Relaxed structures: In3Sr

Films of In3Sr with (0001) faces were cut to different thicknesses. Each has the bulk's composition, and bare surfaces. The in-plane lattice was held at the bulk's, and all atoms relaxed.

In3Sr (P63/mmc), relaxed in PBEsol (GPAW):
{"group": "P6_3/mmc", "cell": {"a": 6.919, "c": 5.231}, "sites": [["In", "6h", 0.1529, 0.3059, 0.25], ["Sr", "2d", "1/3", "2/3", 0.75]]}

The (0001) surface of In3Sr (P63/mmc), 5.0 Å film, relaxed in PBEsol (GPAW):
8
Lattice="6.9194 0 0 -3.4597 5.9924 0 0 0 15.5087" pbc="T T F"
In 0 1.82 6.449
Sr 3.46 1.997 6.396
In -1.883 5.082 6.449
In 1.883 5.082 6.449
In 1.576 0.91 9.06
In 5.343 0.91 9.06
Sr 0 3.995 9.113
In 3.46 4.172 9.06

The (0001) surface of In3Sr (P63/mmc), 7.5 Å film, relaxed in PBEsol (GPAW):
12
Lattice="6.9194 0 0 -3.4597 5.9924 0 0 0 18.0174" pbc="T T F"
Sr 3.46 1.997 6.337
In 0 1.796 6.494
In -1.904 5.094 6.494
In 1.904 5.094 6.494
In 1.667 0.963 9.009
In 5.252 0.963 9.009
Sr 0 3.995 9.009
In 3.46 4.067 9.009
In 0 1.796 11.523
In -1.904 5.094 11.523
In 1.904 5.094 11.523
Sr 3.46 1.997 11.68

The (0001) surface of In3Sr (P63/mmc), 10.0 Å film, relaxed in PBEsol (GPAW):
16
Lattice="6.9194 0 0 -3.4597 5.9924 0 0 0 20.526" pbc="T T F"
Sr 3.46 1.997 6.403
In 0 1.812 6.451
In -1.891 5.086 6.451
In 1.891 5.086 6.451
In 1.616 0.933 8.998
In 5.303 0.933 8.998
Sr 0 3.995 8.959
In 3.46 4.126 8.998
In 0 1.866 11.528
In -1.843 5.059 11.528
In 1.843 5.059 11.528
Sr 3.46 1.997 11.567
In 1.569 0.906 14.075
In 5.35 0.906 14.075
Sr 0 3.995 14.123
In 3.46 4.181 14.075
